Hf3Zr2Se7Te3 (P3m1)

The starting structure is that of HfSe2 (P-3m1), with 3/10 of the Se replaced by Te and 2/5 of the Hf replaced by Zr in one ordered arrangement.

VASP relaxed the cell in r2SCAN+D3(BJ), with PBE PAW potentials (Se, Zr_sv, Te, Hf_pv), a 450 eV cutoff, Gaussian smearing of 0.1 eV. That geometry also served for the hybrid HSE06+D3(BJ) (VASP) and LDA (VASP). A copy was also relaxed with rev-vdW-DF2 (Quantum ESPRESSO).

Computing times, on virtual CPUs of a shared Intel Xeon server
Method | k-points | One run
r2SCAN+D3(BJ) (VASP) | 9×9×1 | not given
r2SCAN+D3(BJ) (GPAW) | 9×9×1 | 17 min on 8 CPUs
rev-vdW-DF2 (Quantum ESPRESSO) | 9×9×1 | not given
LDA (VASP) | 9×9×1 | not given
r2SCAN+rVV10 (VASP) | 9×9×1 | not given
SCAN+rVV10 (VASP) | 9×9×1 | not given
HSE06+D3(BJ) (VASP) | 8×8×1 | not given
One run is the wall time to compute the 15-atom cell from scratch, at fixed geometry with those k-points, plus any analysis of its bands, orbitals and charges, which differs between methods. HSE06+D3(BJ) (VASP) takes its exact exchange from every second k-point along each axis.

HSE06+D3(BJ) tends to make a metal's bands too wide and its moments too large, so a GGA is often nearer to measurement. The density of states is a broadened average over interpolated bands, and can be 20% or more from the value at the Fermi level itself.

The crystal is trigonal, P3m1 (No. 156), with a = 3.818 Å, c = 31.940 Å. Its sites are Se 1c (2/3, 1/3, 0.1489), 1c (2/3, 1/3, 0.3541), 1b (1/3, 2/3, 0.4494), 1c (2/3, 1/3, 0.7512), 1b (1/3, 2/3, 0.6563), 1c (2/3, 1/3, 0.9443), 1b (1/3, 2/3, 0.8485); Zr 1a (0, 0, 0.6093), 1a (0, 0, 0.7998); Te 1b (1/3, 2/3, 0.0481), 1b (1/3, 2/3, 0.2528), 1c (2/3, 1/3, 0.5501); Hf 1a (0, 0, 0.9903), 1a (0, 0, 0.1951), 1a (0, 0, 0.4018).

Property | Method and value
Formation energy (eV/atom) | r2SCAN+D3(BJ) gives −1.394, rev-vdW-DF2 gives −1.201
Volume per atom (Å³) | r2SCAN+D3(BJ) gives 26.89, rev-vdW-DF2 gives 26.63
Density of states within 0.4 eV of E_F (states/eV per atom) | r2SCAN+D3(BJ) gives 0.18, HSE06+D3(BJ) gives 0.11, rev-vdW-DF2 gives 0.24, LDA gives 0.25

It has no band gap in r2SCAN+D3(BJ), and the states at the Fermi level are mainly Hf d and Zr d. It has none in HSE06+D3(BJ) either.